Computed properties of CaIrAu (Imma)

CaIrAu was modelled from CaIrPd (Imma) by replacing Pd by Au.

Our DFT code relaxed the cell in r2SCAN, with our DFT code's soft PAW datasets, plane waves to 500 eV, Gaussian smearing of 0.1 eV. A copy was also relaxed with PBEsol (our DFT code).

Computing times, on virtual CPUs of a shared AMD EPYC server
Method | k-points | One run
r2SCAN (our DFT code) | 9×9×9 | 92 s on 1 CPU
PBEsol (our DFT code) | 9×9×9 | 59 s on 1 CPU
LAK (VASP) | 9×9×9 | not given
HSE06 (our DFT code) | 7×7×7 | 52 s on 6 CPUs
One run is the wall time to compute the 6-atom cell from scratch, at fixed geometry with those k-points, plus any analysis of its bands, orbitals and charges, which differs between methods.

The plasma energy is the unscreened one, from the bands' slopes on the Fermi surface, which was sampled on a fine grid of its own, and not on the k-mesh. It is not the plasmon's energy, which is shifted by transitions between bands. Among metals that have been measured, Drude fits to optical data mostly come within 10% of such values for simple and noble metals. They are up to about 40% lower for transition metals and their compounds, and lower still for strongly correlated ones. The mean over directions is a root mean square. Spin-orbit coupling can matter with Au and Ir: in tests on metals with 5d elements, it lowered the plasma energy by 5% typically and 17% at most. The product ρλ of resistivity and mean free path follows from the Fermi surface alone, which was sampled on a fine grid of its own, and not on the k-mesh. It assumes one mean free path λ for all electrons, and gives neither ρ nor λ by itself. The smaller it is, the less resistivity a thin film's or wire's surfaces add. As a guide to real films it is rough: among metals that have been measured, fits to resistivity against thickness match it for some, and are larger for most, at times tenfold. The mean over directions is a harmonic one. Spin-orbit coupling can matter with Au and Ir: in tests on W and Pt, it raised ρλ by 10 to 25%.

{"space_group": "Imma (No. 74)", "abc_angstrom": [5.314, 5.613, 7.747], "angles": [90, 90, 90], "sites": [["Ca", "4e", 0, 0.25, 0.6152], ["Au", "4a", 0, 0, 0], ["Ir", "4c", 0.25, 0.25, 0.25]]}

Property | r2SCAN | PBEsol
Formation energy (eV/atom) | −0.521 | −0.453
Volume per atom (Å³) | 19.25 | 18.85
Drude plasma energy (mean over directions), in eV | 3.46 | 3.52
Resistivity times mean free path, ρλ (mean over directions), in 10⁻¹⁶ Ω m² | 15.7 | 14.7

It has no band gap in r2SCAN, and the states at the Fermi level are mainly Ir d. It has none in HSE06 either.

At 0 K, PBEsol finds an imaginary vibration in a supercell of 48 atoms, which may only come from too few k-points.